Relaxed structures: HfScIr2

A uniaxial stress strained HfScIr2 along [100]. Positive strain is tensile. The atoms and the rest of the lattice relaxed, so that the only stress is the imposed one.

HfScIr2 (P42/mmc), relaxed in r2SCAN+SOC:
{"group": "P4_2/mmc", "cell": {"a": 6.463, "c": 6.548}, "sites": [["Hf", "2a", 0, 0, 0], ["Hf", "2d", 0, 0.5, 0.5], ["Ir", "8n", 0.2478, 0.2478, 0.25], ["Sc", "2b", 0.5, 0.5, 0], ["Sc", "2c", 0, 0.5, 0]]}

HfScIr2 (P42/mmc), relaxed in HSE06:
{"group": "P4_2/mmc", "cell": {"a": 6.457, "c": 6.556}, "sites": [["Hf", "2a", 0, 0, 0], ["Hf", "2d", 0, 0.5, 0.5], ["Ir", "8n", 0.2478, 0.2478, 0.25], ["Sc", "2b", 0.5, 0.5, 0], ["Sc", "2c", 0, 0.5, 0]]}

HfScIr2 (P42/mmc), +1.2% uniaxial strain along [100], relaxed in r2SCAN:
{"group": "Pmmm", "cell": {"a": 6.242, "b": 6.542, "c": 6.662}, "sites": [["Hf", "1b", 0.5, 0, 0], ["Hf", "1c", 0, 0, 0.5], ["Hf", "1d", 0.5, 0, 0.5], ["Hf", "1f", 0.5, 0.5, 0], ["Ir", "8A", 0.2515, 0.2483, 0.2497], ["Sc", "1a", 0, 0, 0], ["Sc", "1e", 0, 0.5, 0], ["Sc", "1g", 0, 0.5, 0.5], ["Sc", "1h", 0.5, 0.5, 0.5]]}

HfScIr2 (P42/mmc), +1.2% uniaxial strain along [100], relaxed in PBEsol:
{"group": "Pmmm", "cell": {"a": 6.198, "b": 6.495, "c": 6.617}, "sites": [["Hf", "1b", 0.5, 0, 0], ["Hf", "1c", 0, 0, 0.5], ["Hf", "1d", 0.5, 0, 0.5], ["Hf", "1f", 0.5, 0.5, 0], ["Ir", "8A", 0.251, 0.2492, 0.2498], ["Sc", "1a", 0, 0, 0], ["Sc", "1e", 0, 0.5, 0], ["Sc", "1g", 0, 0.5, 0.5], ["Sc", "1h", 0.5, 0.5, 0.5]]}

HfScIr2 (P42/mmc), +1.2% uniaxial strain along [100], relaxed in HSE06:
{"group": "Pmmm", "cell": {"a": 6.232, "b": 6.534, "c": 6.672}, "sites": [["Hf", "1b", 0.5, 0, 0], ["Hf", "1c", 0, 0, 0.5], ["Hf", "1d", 0.5, 0, 0.5], ["Hf", "1f", 0.5, 0.5, 0], ["Ir", "8A", 0.2517, 0.2483, 0.2497], ["Sc", "1a", 0, 0, 0], ["Sc", "1e", 0, 0.5, 0], ["Sc", "1g", 0, 0.5, 0.5], ["Sc", "1h", 0.5, 0.5, 0.5]]}

HfScIr2 (P42/mmc), +2.4% uniaxial strain along [100], relaxed in r2SCAN:
{"group": "Pmmm", "cell": {"a": 6.232, "b": 6.617, "c": 6.619}, "sites": [["Hf", "1b", 0.5, 0, 0], ["Hf", "1d", 0.5, 0, 0.5], ["Hf", "1e", 0, 0.5, 0], ["Hf", "1f", 0.5, 0.5, 0], ["Ir", "8A", 0.2515, 0.2497, 0.2481], ["Sc", "1a", 0, 0, 0], ["Sc", "1c", 0, 0, 0.5], ["Sc", "1g", 0, 0.5, 0.5], ["Sc", "1h", 0.5, 0.5, 0.5]]}

HfScIr2 (P42/mmc), +2.4% uniaxial strain along [100], relaxed in PBEsol:
{"group": "Pmmm", "cell": {"a": 6.184, "b": 6.572, "c": 6.578}, "sites": [["Hf", "1b", 0.5, 0, 0], ["Hf", "1c", 0, 0, 0.5], ["Hf", "1d", 0.5, 0, 0.5], ["Hf", "1f", 0.5, 0.5, 0], ["Ir", "8A", 0.251, 0.249, 0.2497], ["Sc", "1a", 0, 0, 0], ["Sc", "1e", 0, 0.5, 0], ["Sc", "1g", 0, 0.5, 0.5], ["Sc", "1h", 0.5, 0.5, 0.5]]}

HfScIr2 (P42/mmc), +2.4% uniaxial strain along [100], relaxed in HSE06:
{"group": "Pmmm", "cell": {"a": 6.23, "b": 6.612, "c": 6.615}, "sites": [["Hf", "1b", 0.5, 0, 0], ["Hf", "1c", 0, 0, 0.5], ["Hf", "1d", 0.5, 0, 0.5], ["Hf", "1f", 0.5, 0.5, 0], ["Ir", "8A", 0.2516, 0.2481, 0.2496], ["Sc", "1a", 0, 0, 0], ["Sc", "1e", 0, 0.5, 0], ["Sc", "1g", 0, 0.5, 0.5], ["Sc", "1h", 0.5, 0.5, 0.5]]}

HfScIr2 (P42/mmc), +3.6% uniaxial strain along [100], relaxed in r2SCAN:
{"group": "Pmmm", "cell": {"a": 6.216, "b": 6.576, "c": 6.697}, "sites": [["Hf", "1b", 0.5, 0, 0], ["Hf", "1d", 0.5, 0, 0.5], ["Hf", "1e", 0, 0.5, 0], ["Hf", "1f", 0.5, 0.5, 0], ["Ir", "8A", 0.2516, 0.2496, 0.2477], ["Sc", "1a", 0, 0, 0], ["Sc", "1c", 0, 0, 0.5], ["Sc", "1g", 0, 0.5, 0.5], ["Sc", "1h", 0.5, 0.5, 0.5]]}

HfScIr2 (P42/mmc), +3.6% uniaxial strain along [100], relaxed in PBEsol:
{"group": "Pmmm", "cell": {"a": 6.165, "b": 6.543, "c": 6.649}, "sites": [["Hf", "1b", 0.5, 0, 0], ["Hf", "1d", 0.5, 0, 0.5], ["Hf", "1e", 0, 0.5, 0], ["Hf", "1f", 0.5, 0.5, 0], ["Ir", "8A", 0.251, 0.2496, 0.2487], ["Sc", "1a", 0, 0, 0], ["Sc", "1c", 0, 0, 0.5], ["Sc", "1g", 0, 0.5, 0.5], ["Sc", "1h", 0.5, 0.5, 0.5]]}

HfScIr2 (P42/mmc), +3.6% uniaxial strain along [100], relaxed in r2SCAN+SOC:
{"group": "Pmmm", "cell": {"a": 6.218, "b": 6.573, "c": 6.696}, "sites": [["Hf", "1b", 0.5, 0, 0], ["Hf", "1d", 0.5, 0, 0.5], ["Hf", "1e", 0, 0.5, 0], ["Hf", "1f", 0.5, 0.5, 0], ["Ir", "8A", 0.2516, 0.2496, 0.2476], ["Sc", "1a", 0, 0, 0], ["Sc", "1c", 0, 0, 0.5], ["Sc", "1g", 0, 0.5, 0.5], ["Sc", "1h", 0.5, 0.5, 0.5]]}

HfScIr2 (P42/mmc), +3.6% uniaxial strain along [100], relaxed in HSE06:
{"group": "Pmmm", "cell": {"a": 6.217, "b": 6.571, "c": 6.689}, "sites": [["Hf", "1b", 0.5, 0, 0], ["Hf", "1d", 0.5, 0, 0.5], ["Hf", "1e", 0, 0.5, 0], ["Hf", "1f", 0.5, 0.5, 0], ["Ir", "8A", 0.2517, 0.2495, 0.2477], ["Sc", "1a", 0, 0, 0], ["Sc", "1c", 0, 0, 0.5], ["Sc", "1g", 0, 0.5, 0.5], ["Sc", "1h", 0.5, 0.5, 0.5]]}

HfScIr2 (P42/mmc), +3.6% uniaxial strain along [100], other dimensions held, relaxed in r2SCAN:
{"group": "Pmmm", "cell": {"a": 6.464, "b": 6.549, "c": 6.697}, "sites": [["Hf", "1b", 0.5, 0, 0], ["Hf", "1d", 0.5, 0, 0.5], ["Hf", "1e", 0, 0.5, 0], ["Hf", "1f", 0.5, 0.5, 0], ["Ir", "8A", 0.253, 0.2498, 0.2465], ["Sc", "1a", 0, 0, 0], ["Sc", "1c", 0, 0, 0.5], ["Sc", "1g", 0, 0.5, 0.5], ["Sc", "1h", 0.5, 0.5, 0.5]]}

HfScIr2 (P42/mmc), +3.6% uniaxial strain along [100], other dimensions held, relaxed in PBEsol:
{"group": "Pmmm", "cell": {"a": 6.418, "b": 6.509, "c": 6.649}, "sites": [["Hf", "1b", 0.5, 0, 0], ["Hf", "1d", 0.5, 0, 0.5], ["Hf", "1e", 0, 0.5, 0], ["Hf", "1f", 0.5, 0.5, 0], ["Ir", "8A", 0.2523, 0.2498, 0.2473], ["Sc", "1a", 0, 0, 0], ["Sc", "1c", 0, 0, 0.5], ["Sc", "1g", 0, 0.5, 0.5], ["Sc", "1h", 0.5, 0.5, 0.5]]}

HfScIr2 (P42/mmc), +3.6% uniaxial strain along [100], other dimensions held, relaxed in HSE06:
{"group": "Pmmm", "cell": {"a": 6.457, "b": 6.557, "c": 6.689}, "sites": [["Hf", "1b", 0.5, 0, 0], ["Hf", "1d", 0.5, 0, 0.5], ["Hf", "1e", 0, 0.5, 0], ["Hf", "1f", 0.5, 0.5, 0], ["Ir", "8A", 0.2532, 0.2498, 0.2466], ["Sc", "1a", 0, 0, 0], ["Sc", "1c", 0, 0, 0.5], ["Sc", "1g", 0, 0.5, 0.5], ["Sc", "1h", 0.5, 0.5, 0.5]]}
